Relaxed structures: PdNiGeSi

Films of PdNiGeSi with (100) faces were cut to different thicknesses. Each has the bulk's composition, and bare surfaces. Indices refer to the conventional cell of the ordered crystal (Pmn21). The in-plane lattice was held at the bulk's, and all atoms relaxed.

The (100) surface of PdNiGeSi (Pmn21), 6.7 Å film, relaxed in PBE:
16
Lattice="5.7078 0 0 0 6.0279 0 0 0 18.019" pbc="T T F"
Ge 2.437 2.718 6.509
Pd 4.431 4.14 6.546
Si 5.31 0.342 6.703
Ni 1.373 4.87 6.816
Ge 3.187 5.617 8.11
Pd 1.333 1.168 8.191
Ni 4.328 1.829 8.192
Si 0.358 3.428 8.159
Pd 4.375 4.182 9.828
Ni 1.38 4.843 9.827
Si 5.35 0.414 9.86
Ge 2.521 2.603 9.909
Ni 4.335 1.856 11.203
Si 0.397 3.356 11.316
Pd 1.277 1.126 11.473
Ge 3.271 5.732 11.51

The (100) surface of PdNiGeSi (Pmn21), 10.0 Å film, relaxed in PBE:
24
Lattice="5.7078 0 0 0 6.0279 0 0 0 21.365" pbc="T T F"
Ge 2.39 2.704 6.438
Pd 4.404 4.134 6.548
Si 5.322 0.337 6.653
Ni 1.375 4.878 6.818
Ni 4.314 1.82 8.138
Si 0.353 3.427 8.142
Ge 3.192 5.597 8.13
Pd 1.321 1.162 8.208
Si 5.252 0.487 9.84
Ge 2.534 2.617 9.846
Ni 1.358 4.859 9.815
Pd 4.429 4.145 9.879
Pd 1.279 1.131 11.486
Si 0.456 3.501 11.525
Ge 3.174 5.631 11.518
Ni 4.35 1.845 11.55
Si 5.355 0.413 13.223
Ge 2.515 2.583 13.235
Pd 4.387 4.175 13.157
Ni 1.394 4.834 13.227
Ni 4.333 1.864 14.547
Si 0.386 3.351 14.712
Pd 1.304 1.12 14.817
Ge 3.318 5.718 14.927
